CuRhAs (P-62m)

CuRhAs was modelled from MnRhAs (P-62m) by replacing Mn by Cu.

Method
VASP relaxed the cell in r2SCAN, with PBE PAW potentials (Cu, As, Rh_pv), a 500 eV cutoff, Gaussian smearing of 0.1 eV. A copy was also relaxed with the machine-learned potential PET-OMat-S.

Computing times, on virtual CPUs of a shared AMD EPYC server
Method | k-points | One run
r2SCAN (VASP) | 6×6×8 | 3 min on 6 CPUs
LAK (VASP) | 6×6×8 | 8.4 min on 2 CPUs
PET-OMat-S | n/a | under 1 s on 1 CPU
One run is the wall time to compute the 9-atom cell from scratch, at fixed geometry with those k-points, plus any analysis of its bands, orbitals and charges, which differs between methods.

A machine-learned potential finds that this structure, once disturbed, distorts and gains at least 9 meV per atom. The density of states is a broadened average over interpolated bands, and can be 20% or more from the value at the Fermi level itself.

Properties
Property | r2SCAN | PET-OMat-S
Formation energy (eV/atom) | −0.208 | −0.163
Volume per atom (Å³) | 14.32 | 14.68
Bulk modulus (GPa) | n/a | 145
Density of states at E_F (states/eV per atom) | 0.41 | n/a

It has no band gap in r2SCAN.

Stability
At 0 K, PET-OMat-S finds it unstable, with imaginary vibration in a supercell of 72 atoms (down to 39i cm⁻¹).

Structure
The crystal is hexagonal (P-62m). Its primitive cell in POSCAR format:
CuRhAs
1.0
6.4678 0 0
-3.2339 5.6013 0
0 0 3.5586
Cu As Rh
3 3 3
Direct
0.4059 0.4059 0.5
0 0.5941 0.5
0.5941 0 0.5
0 0 0.5
0.6667 0.3333 0
0.3333 0.6667 0
0.2611 0 0
0.7389 0.7389 0
0 0.2611 0